Relaxed structures: Ta2MnRu

Films of Ta2MnRu with (110) faces were cut to different thicknesses. Each has the bulk's composition, and bare surfaces. The in-plane lattice was held at the bulk's, and all atoms relaxed.

The (110) surface of Ta2MnRu (P4/mmm), 4.3 Å film, spin-polarized, relaxed in PBEsol (Quantum ESPRESSO):
8
Lattice="6.2529 0 0 0 4.325 0 0 0 15.1642" pbc="T T F"
Ta 1.497 2.162 6.53
Ta 4.755 2.162 6.53
Ru 3.126 0 6.626
Mn 0 0 6.698
Mn 0 2.162 8.466
Ru 3.126 2.162 8.538
Ta 1.497 0 8.634
Ta 4.755 0 8.634

The (110) surface of Ta2MnRu (P4/mmm), 6.5 Å film, spin-polarized, relaxed in PBEsol (Quantum ESPRESSO):
12
Lattice="6.2529 0 0 0 4.325 0 0 0 17.3284" pbc="T T F"
Ta 1.48 2.162 6.483
Ta 4.773 2.162 6.483
Ru 3.126 0 6.608
Mn 0 0 6.679
Ta 1.498 0 8.664
Ta 4.755 0 8.664
Mn 0 2.162 8.664
Ru 3.126 2.162 8.664
Mn 0 0 10.649
Ru 3.126 0 10.72
Ta 1.48 2.162 10.845
Ta 4.773 2.162 10.845

The (110) surface of Ta2MnRu (P4/mmm), 8.7 Å film, spin-polarized, relaxed in PBEsol (Quantum ESPRESSO):
16
Lattice="6.2529 0 0 0 4.325 0 0 0 19.4926" pbc="T T F"
Ta 1.482 2.162 6.458
Ta 4.771 2.162 6.458
Ru 3.126 0 6.623
Mn 0 0 6.698
Ta 1.5 0 8.627
Ta 4.753 0 8.627
Mn 0 2.162 8.642
Ru 3.126 2.162 8.659
Ru 3.126 0 10.833
Mn 0 0 10.85
Ta 1.5 2.162 10.865
Ta 4.753 2.162 10.865
Mn 0 2.162 12.795
Ru 3.126 2.162 12.869
Ta 1.482 0 13.035
Ta 4.771 0 13.035
